Crystal record: Ba6ZnIn3Ge4 (C2)

This crystal was derived from Ba3Al2Ge2 (Immm) by replacing Al by Zn, then replacing 75% of the Zn by In in an ordered pattern.

We optimised the atoms and lattice with plane-wave r2SCAN in our DFT code, keeping the symmetry. We then ran the hybrid HSE06 (our DFT code) on the result. For comparison we relaxed it with PBEsol (our DFT code) and the machine-learned potential PET-MAD-S 1.6.

Computing times, on virtual CPUs of a shared AMD EPYC server
Method | k-points | One run
r2SCAN (our DFT code) | 5×5×5 | 3.8 min on 2 CPUs
r2SCAN (VASP) | 5×5×5 | not given
PBEsol (our DFT code) | 5×5×5 | 4.2 min on 1 CPU
HSE06 (our DFT code) | 5×5×5 | 2.7 min on 12 CPUs
PET-MAD-S 1.6 | n/a | under 1 s on 1 CPU
One run is the wall time to compute the 14-atom cell from scratch, at fixed geometry with those k-points, plus any analysis of its bands, orbitals and charges, which differs between methods.

HSE06 tends to make a metal's bands too wide and its moments too large, so a GGA is often nearer to measurement. The density of states is a broadened average over interpolated bands, and can be 20% or more from the value at the Fermi level itself.

The crystal is monoclinic (C2). Its primitive cell in extended XYZ format, in Å:
14
Lattice="4.5091 5.1195 0 4.5085 -5.119 0 -2.2545 -2.5597 -10.2787" pbc="T T T"
In 2.254 -2.559 -1.261
In 2.255 2.56 -1.396
In 0 0 -8.884
Zn 4.509 0 -8.864
Ge 4.485 -2.561 -2.902
Ge 4.533 2.561 -2.902
Ge 2.173 -5.118 -7.456
Ge 2.336 -0.001 -7.456
Ba 2.255 2.56 -10.247
Ba 2.254 -2.559 -10.245
Ba 4.515 -2.529 -6.498
Ba -0.007 -2.59 -6.498
Ba 6.769 0.019 -3.81
Ba 2.249 -0.018 -3.81

Property | Method and value
Formation energy (eV/atom) | r2SCAN gives −0.629, PBEsol gives −0.527, PET-MAD-S 1.6 gives −0.656
Volume per atom (Å³) | r2SCAN gives 33.89, PBEsol gives 32.38, PET-MAD-S 1.6 gives 33.44
Bulk modulus (GPa) | PET-MAD-S 1.6 gives 34
Density of states within 0.4 eV of E_F (states/eV per atom) | r2SCAN gives 0.45, HSE06 gives 0.34, PBEsol gives 0.57

It has no band gap in r2SCAN, and the states at the Fermi level are mainly In p, Ge p and Ba d. It has none in HSE06 either.

At 0 K, PET-MAD-S 1.6 finds no imaginary vibration in a supercell of 56 atoms.